Computed properties of Pb2TiSnO6 (Fm-3m)

This crystal was built from Sr2TiSnO6 (Fm-3m; itself made from SrSnO3 by substitution) by replacing Sr by Pb.

We optimised the atoms and lattice with plane-wave PBEsol in Quantum ESPRESSO, keeping the symmetry. We then ran the hybrid PBE0 (VASP) on the result. For comparison we relaxed it with the machine-learned potential MACE-MPA-0+D3(BJ).

Computing times, on virtual CPUs of a shared server
Method | k-points | One run
PBEsol (Quantum ESPRESSO) | 6×6×6 | 3.3 min on 2 CPUs
r2SCAN (VASP) | 6×6×6 | not given
PBE0 (VASP) | 3×3×3 | not given
MACE-MPA-0+D3(BJ) | n/a | under 1 s on 1 CPU
One run is the wall time to compute the 10-atom cell from scratch, at fixed geometry with those k-points, plus any analysis of its bands, orbitals and charges, which differs between methods.

A machine-learned potential finds that this structure, once disturbed, distorts and gains at least 15 meV per atom. The PBE0 k-mesh misses a band edge, which was reached by a step of 0.68 eV along the PBEsol bands. Spin-orbit coupling is left out of the properties listed below, though the crystal holds Pb.

data_Pb2TiSnO6
_symmetry_space_group_name_H-M 'Fm-3m'
_symmetry_Int_Tables_number 225
_cell_length_a 7.995
_cell_length_b 7.995
_cell_length_c 7.995
_cell_angle_alpha 90
_cell_angle_beta 90
_cell_angle_gamma 90
loop_
_atom_site_label
_atom_site_fract_x
_atom_site_fract_y
_atom_site_fract_z
O1 0 0 0.2435
Ti1 0 0 0
Pb1 0.25 0.25 0.25
Sn1 0 0 0.5

At 0 K, MACE-MPA-0+D3(BJ) finds it unstable, with imaginary vibration at the zone centre (down to 147i cm⁻¹).

Property | PBEsol | PBE0 | MACE-MPA-0+D3(BJ)
Band gap (eV) | 2.57 | 4.88 | n/a
Formation energy (eV/atom) | −1.893 | n/a | −2.058
Volume per atom (Å³) | 12.78 | n/a | 13.02
Bulk modulus (GPa) | n/a | n/a | 169

In PBEsol the gap is direct; the valence edge is mainly O p and Pb s; the conduction edge is mainly Pb p, O s and Ti d.

A sample of this composition has been made, with a cell that fits P4mm (Jaffe et al., 1955).